Relaxed structures: InSb

The amount of Te in InSb was varied, by putting it in place of one In atom in cells of 36, 16 and 8 atoms. In each cell the atoms and the lattice relaxed.

InSb (P63mc), relaxed in MS2 (VASP):
{"group": "P6_3mc", "cell": {"a": 4.589, "c": 7.581}, "sites": [["In", "2b", "1/3", "2/3", 0.0003], ["Sb", "2b", "1/3", "2/3", 0.3734]]}

Te substituting for In in InSb (P63mc), 5.56% Te, spin-polarized, relaxed in r2SCAN (our DFT code):
{"group": "R3m", "cell": {"a": 13.952, "c": 22.903}, "sites": [["In", "3a", 0, 0, 0.2231], ["In", "3a", 0, 0, 0.5593], ["In", "9b", 0.2198, 0.1099, 0.0554], ["In", "9b", 0.2203, 0.4405, 0.3872], ["In", "9b", 0.2216, 0.1108, 0.3902], ["In", "18c", 0.0018, 0.3305, 0.2238], ["Sb", "3a", 0, 0, 0.0128], ["Sb", "3a", 0, 0, 0.3479], ["Sb", "3a", 0, 0, 0.6843], ["Sb", "9b", 0.2126, 0.4252, 0.5109], ["Sb", "9b", 0.221, 0.1105, 0.5151], ["Sb", "9b", 0.2211, 0.1106, 0.1803], ["Sb", "18c", 0.0009, 0.3353, 0.681], ["Te", "3a", 0, 0, 0.8684]]}

Te substituting for In in InSb (P63mc), 5.56% Te, spin-polarized, relaxed in PBEsol (our DFT code):
{"group": "R3m", "cell": {"a": 13.874, "c": 22.769}, "sites": [["In", "3a", 0, 0, 0.2228], ["In", "3a", 0, 0, 0.5591], ["In", "9b", 0.2206, 0.4412, 0.3865], ["In", "9b", 0.2206, 0.1103, 0.0557], ["In", "9b", 0.2214, 0.1107, 0.39], ["In", "18c", 0.0017, 0.3306, 0.2236], ["Sb", "3a", 0, 0, 0.0137], ["Sb", "3a", 0, 0, 0.3477], ["Sb", "3a", 0, 0, 0.6839], ["Sb", "9b", 0.2135, 0.427, 0.5105], ["Sb", "9b", 0.2206, 0.1103, 0.5149], ["Sb", "9b", 0.2213, 0.1107, 0.1803], ["Sb", "18c", 0.001, 0.3354, 0.681], ["Te", "3a", 0, 0, 0.8734]]}

Te substituting for In in InSb (P63mc), 5.56% Te, spin-polarized, relaxed in HSE06 (our DFT code):
{"group": "R3m", "cell": {"a": 13.915, "c": 22.906}, "sites": [["In", "3a", 0, 0, 0.2231], ["In", "3a", 0, 0, 0.5582], ["In", "9b", 0.2201, 0.11, 0.0564], ["In", "9b", 0.2205, 0.441, 0.3868], ["In", "9b", 0.2218, 0.1109, 0.39], ["In", "18c", 0.0015, 0.331, 0.2238], ["Sb", "3a", 0, 0, 0.0143], ["Sb", "3a", 0, 0, 0.3478], ["Sb", "3a", 0, 0, 0.683], ["Sb", "9b", 0.2137, 0.4274, 0.5105], ["Sb", "9b", 0.2214, 0.1107, 0.5147], ["Sb", "9b", 0.2216, 0.1108, 0.1809], ["Sb", "18c", 0.0007, 0.332, 0.0142], ["Te", "3a", 0, 0, 0.8696]]}

Te substituting for In in InSb (P63mc), 12.5% Te, relaxed in r2SCAN (our DFT code):
16
Lattice="-2.0587 4.1089 7.7952 2.529 -3.8373 7.7952 9.1769 0.0008 0.2869" pbc="T T T"
Sb 2.441 -1.24 3.111
Sb 7.006 -1.081 3.116
In 2.481 1.435 4.133
In 7.356 1.598 4.094
Sb 8.775 -2.88 6.726
Sb 4.756 -2.48 6.995
Sb 2.524 1.385 6.995
Sb 7.213 1.516 7.025
Te 1.993 -1.498 7.472
In 0.254 2.795 8.037
In 7.022 -1.096 8.103
In 4.855 2.656 8.103
Sb 3.001 -0.916 10.68
Sb 7.39 -1.203 10.911
In 7.155 1.482 11.713
In 2.718 1.567 11.928

Te substituting for In in InSb (P63mc), 12.5% Te, relaxed in PBEsol (our DFT code):
16
Lattice="-2.0067 4.089 7.6863 2.5379 -3.7823 7.6863 9.0508 -0.0221 0.323" pbc="T T T"
Sb 2.44 -1.215 3.116
Sb 6.939 -1.032 3.102
In 7.376 1.635 4.011
In 2.471 1.434 4.123
Sb 8.482 -2.974 6.622
Sb 7.211 1.54 6.917
Sb 4.652 -2.402 6.961
Sb 2.518 1.294 6.961
Te 1.824 -1.57 7.421
In 6.944 -1.034 8.019
In 4.849 2.595 8.019
In 0.326 2.812 7.963
Sb 3.131 -0.816 10.402
Sb 7.386 -1.193 10.788
In 7.094 1.472 11.563
In 2.743 1.576 11.809

Te substituting for In in InSb (P63mc), 12.5% Te, relaxed in HSE06 (our DFT code):
16
Lattice="-2.0799 4.0926 7.7993 2.5044 -3.8475 7.7993 9.1656 -0.0017 0.2605" pbc="T T T"
Sb 2.422 -1.248 3.118
Sb 6.976 -1.105 3.107
In 2.444 1.433 4.115
In 7.304 1.57 4.089
Sb 8.798 -2.861 6.727
Sb 4.758 -2.509 6.973
Sb 2.499 1.405 6.973
Sb 7.169 1.492 7.019
Te 2.049 -1.464 7.418
In 7.007 -1.115 8.096
In 4.83 2.655 8.096
In 0.218 2.773 8.051
Sb 2.922 -0.96 10.678
Sb 7.328 -1.223 10.907
In 7.108 1.457 11.711
In 2.675 1.523 11.914

Te substituting for In in InSb (P63mc), 25% Te, relaxed in r2SCAN (our DFT code):
8
Lattice="4.6951 0 0 -2.3475 4.066 0 0 0 15.8895" pbc="T T T"
Sb 0 2.711 3.262
In 2.348 1.355 4.166
Sb 2.348 1.355 7.058
In 0 2.711 7.959
Sb 0 2.711 10.835
In 2.348 1.355 11.741
Sb 2.348 1.355 14.658
Te 0 2.711 15.755

Te substituting for In in InSb (P63mc), 25% Te, relaxed in PBEsol (our DFT code):
8
Lattice="4.6734 0 0 -2.3367 4.0473 0 0 0 15.605" pbc="T T T"
Sb 0 2.698 3.134
In 2.337 1.349 4.049
Sb 2.337 1.349 6.907
In 0 2.698 7.791
Sb 0 2.698 10.644
In 2.337 1.349 11.53
Sb 2.337 1.349 14.426
Te 0 2.698 15.602

Te substituting for In in InSb (P63mc), 25% Te, relaxed in LDA (VASP):
8
Lattice="4.594 0 0 -2.297 3.9785 0 0 0 15.6888" pbc="T T T"
Te 0 2.652 0.086
Sb 0 2.652 3.151
In 2.297 1.326 4.09
Sb 2.297 1.326 6.922
In 0 2.652 7.84
Sb 0 2.652 10.661
In 2.297 1.326 11.587
Sb 2.297 1.326 14.455

Te substituting for In in InSb (P63mc), 25% Te, relaxed in MS2 (VASP):
8
Lattice="4.6553 0 0 -2.3276 4.0316 0 0 0 15.6658" pbc="T T T"
Te 0 2.688 0.002
Sb 0 2.688 3.143
In 2.328 1.344 4.063
Sb 2.328 1.344 6.916
In 0 2.688 7.817
Sb 0 2.688 10.675
In 2.328 1.344 11.603
Sb 2.328 1.344 14.487
